Orthorhombic Cs2La2ZnCdTe6 from first principles

Cs2La2ZnCdTe6 was derived from CsLaCdTe3 (Cmcm) by replacing 50% of the Cd by Zn in an ordered pattern.

How was it computed?
We optimised the atoms and lattice with plane-wave r2SCAN in our DFT code, keeping the symmetry. We then ran the hybrid HSE06 (VASP) on the result. For comparison we relaxed it with PBEsol (our DFT code).

Computing times, on virtual CPUs of a shared AMD EPYC server
Method | k-points | One run
r2SCAN (our DFT code) | 6×6×2 | 89 s on 2 CPUs
PBEsol (our DFT code) | 6×6×2 | 2.1 min on 1 CPU
r2SCAN-L (VASP) | 6×6×2 | not given
r2SCAN+SOC (our DFT code) | 6×6×2 | 92 s on 6 CPUs
HSE06 (VASP) | 3×3×1 | not given
DD-r2SCANH (our DFT code) | 3×3×1 | 80 s on 2 CPUs
One run is the wall time to compute the 12-atom cell from scratch, at fixed geometry with those k-points, plus any analysis of its bands, orbitals and charges, which differs between methods. One run of DD-r2SCANH (our DFT code) leaves out the run for its permittivity.

Spin-orbit coupling is left out of the properties listed below, though the crystal holds Te.

What does the calculation predict?
Property | r2SCAN | HSE06 | PBEsol
Band gap (eV) | 2.07 | 2.42 | 1.60
Formation energy (eV/atom) | −1.385 | n/a | −1.122
Volume per atom (Å³) | 40.39 | n/a | 38.10
Harmonic-mean electron mass (m_e) | 0.390 | n/a | n/a
Harmonic-mean hole mass (m_e) | 0.53 | n/a | 0.45
Mean electronic permittivity | 5.62 | n/a | 6.59

In r2SCAN the gap is direct; the valence edge is mainly Te p. LDA in the program VASP disagrees on the harmonic-mean electron mass, giving 0.281 m_e. PBEsol in the program GPAW has no result, as it didn't converge within the allowed steps.

What is known of its stability?
At 0 K, r2SCAN finds a vibration that is very soft or unstable.

Where are the atoms?
Orthorhombic, Amm2 (No. 38), with a = 12.270 Å, b = 4.640 Å, c = 17.027 Å
Zn 2b (1/2, 0, 0.5376)
Cd 2a (0, 0, 0.4615)
Te 2b (1/2, 0, 0.9427), 2a (0, 0, 0.0649), 4c (0.1934, 0, 0.3731), 4c (0.3193, 0, 0.6221)
Cs 2b (1/2, 0, 0.2561), 2a (0, 0, 0.7471)
La 4c (0.2512, 0, 0.9999)

La has 6 Te at 3.20 to 3.28 Å; Zn has 4 Te at 2.64 to 2.83 Å; Cd has 4 Te at 2.81 to 2.91 Å.